Relaxed structures: WMoSeTe3

One point defect at a time was put into WMoSeTe3: Mo vacancy; Se-on-W antisite; Li interstitial. The perfect cell has 24 atoms. Its lattice was held, and the atoms relaxed.

A neutral Se-on-W antisite in WMoSeTe3 (P3m1), 24-atom cell, relaxed in rev-vdW-DF2 (VASP):
24
Lattice="6.955 0 0 -3.4775 6.0232 0 0 0 13.8135" pbc="T T T"
Te 5.202 0.948 1.808
Te 1.724 0.978 1.787
Te -0.016 4.001 1.767
Te 3.465 4.001 1.767
Mo -0.014 1.995 3.624
Mo 3.463 1.995 3.624
Mo -1.753 4.991 3.627
Mo 1.724 4.965 3.628
Se 5.202 0.95 5.194
Se 1.724 0.981 5.213
Se -0.017 3.999 5.231
Se 3.466 3.999 5.231
Te -0.247 2.043 8.042
Te 3.696 2.043 8.042
Te -1.753 5.027 8.511
Te 1.724 4.986 8.716
W 5.202 1.361 10.301
Se 1.724 1.827 10.285
W -0.218 3.606 10.307
W 3.667 3.606 10.307
Te 1.724 4.981 11.891
Te -1.753 5.043 12.092
Te -0.24 2.033 12.563
Te 3.689 2.033 12.563

A neutral Li interstitial in WMoSeTe3 (P3m1), 24-atom cell, spin-polarized, relaxed in rev-vdW-DF2 (VASP):
{"group": "P3m1", "cell": {"a": 6.955, "c": 13.814}, "sites": [["Li", "1c", "2/3", "1/3", 0.4687], ["Mo", "1b", "1/3", "2/3", 0.2507], ["Mo", "3d", 0.3292, 0.1646, 0.2522], ["Se", "1a", 0, 0, 0.3698], ["Se", "3d", 0.0058, 0.5029, 0.3665], ["Te", "1a", 0, 0, 0.117], ["Te", "1b", "1/3", "2/3", 0.6105], ["Te", "1b", "1/3", "2/3", 0.8821], ["Te", "3d", 0.333, 0.1665, 0.6141], ["Te", "3d", 0.3337, 0.1668, 0.88], ["Te", "3d", 0.5006, 0.0013, 0.1176], ["W", "1a", 0, 0, 0.7467], ["W", "3d", 0.0045, 0.5022, 0.7468]]}
